Relaxed structures: C2HCl5

In C2HCl5, every C atom was replaced by Si or Ge. Each began in the structure of C2HCl5, and the atoms and the lattice relaxed within its symmetry.

C2HCl5 (P21/c), relaxed in HSE06+D3 (VASP) (doubtful: the result may have an error that comes from the set-up or the analysis):
{"group": "P2_1/c", "cell": {"a": 6.673, "b": 11.709, "c": 9.656, "beta": 109.2}, "sites": [["C", "4e", 0.1657, 0.1646, 0.2785], ["C", "4e", 0.3696, 0.1562, 0.2359], ["Cl", "4e", 0.0486, 0.6097, 0.3664], ["Cl", "4e", 0.1162, 0.19, 0.8018], ["Cl", "4e", 0.1915, 0.0887, 0.4399], ["Cl", "4e", 0.4109, 0.7125, 0.1257], ["Cl", "4e", 0.4204, 0.0151, 0.1964], ["H", "4e", 0.3453, 0.2069, 0.1372]]}

C2HCl5 (P21/c), relaxed in rVV10 (our DFT code) (doubtful: the result may have an error that comes from the set-up or the analysis):
{"group": "P2_1/c", "cell": {"a": 6.428, "b": 11.279, "c": 9.302, "beta": 109.08}, "sites": [["C", "4e", 0.1642, 0.1643, 0.2807], ["C", "4e", 0.3744, 0.1544, 0.2338], ["Cl", "4e", 0.0655, 0.6059, 0.3704], ["Cl", "4e", 0.1129, 0.1813, 0.8049], ["Cl", "4e", 0.1939, 0.0848, 0.4524], ["Cl", "4e", 0.391, 0.7125, 0.1202], ["Cl", "4e", 0.4245, 0.0043, 0.1917], ["H", "4e", 0.3509, 0.2071, 0.1309]]}

C2HCl5 (P21/c), relaxed in r2SCAN+D3(BJ) (our DFT code) (doubtful: the result may have an error that comes from the set-up or the analysis):
{"group": "P2_1/c", "cell": {"a": 6.489, "b": 11.372, "c": 9.417, "beta": 109.05}, "sites": [["C", "4e", 0.1649, 0.1646, 0.2791], ["C", "4e", 0.3729, 0.1549, 0.2337], ["Cl", "4e", 0.0588, 0.6083, 0.3701], ["Cl", "4e", 0.1164, 0.184, 0.8038], ["Cl", "4e", 0.1922, 0.0857, 0.446], ["Cl", "4e", 0.398, 0.7118, 0.1233], ["Cl", "4e", 0.4218, 0.0078, 0.1924], ["H", "4e", 0.3491, 0.2071, 0.1328]]}

Ge2HCl5 (P21/c), relaxed in HSE06+D3 (VASP) (doubtful: the result may have an error that comes from the set-up or the analysis):
{"group": "P2_1/c", "cell": {"a": 7.545, "b": 12.841, "c": 10.174, "beta": 107.18}, "sites": [["Cl", "4e", 0.0873, 0.6087, 0.377], ["Cl", "4e", 0.0937, 0.1694, 0.8049], ["Cl", "4e", 0.1731, 0.0929, 0.4645], ["Cl", "4e", 0.3521, 0.6872, 0.1032], ["Cl", "4e", 0.4484, 0.5199, 0.686], ["Ge", "4e", 0.1472, 0.1707, 0.2749], ["Ge", "4e", 0.4344, 0.144, 0.2155], ["H", "4e", 0.4605, 0.2018, 0.0925]]}

Ge2HCl5 (P21/c), relaxed in rVV10 (our DFT code) (doubtful: the result may have an error that comes from the set-up or the analysis):
{"group": "P2_1/c", "cell": {"a": 7.304, "b": 12.416, "c": 9.596, "beta": 106.52}, "sites": [["Cl", "4e", 0.0862, 0.1583, 0.819], ["Cl", "4e", 0.1031, 0.6061, 0.3754], ["Cl", "4e", 0.1883, 0.0925, 0.4876], ["Cl", "4e", 0.3359, 0.6874, 0.0941], ["Cl", "4e", 0.4439, 0.5303, 0.6815], ["Ge", "4e", 0.1469, 0.1745, 0.2803], ["Ge", "4e", 0.443, 0.144, 0.2082], ["H", "4e", 0.4797, 0.2014, 0.0768]]}

Ge2HCl5 (P21/c), relaxed in r2SCAN+D3(BJ) (our DFT code) (doubtful: the result may have an error that comes from the set-up or the analysis):
{"group": "P2_1/c", "cell": {"a": 7.299, "b": 12.516, "c": 9.787, "beta": 106.63}, "sites": [["Cl", "4e", 0.089, 0.1631, 0.8123], ["Cl", "4e", 0.0955, 0.6074, 0.3751], ["Cl", "4e", 0.1851, 0.0931, 0.4764], ["Cl", "4e", 0.3392, 0.687, 0.1009], ["Cl", "4e", 0.4448, 0.5252, 0.6827], ["Ge", "4e", 0.1484, 0.1736, 0.2776], ["Ge", "4e", 0.4405, 0.1445, 0.2102], ["H", "4e", 0.4733, 0.2011, 0.0825]]}
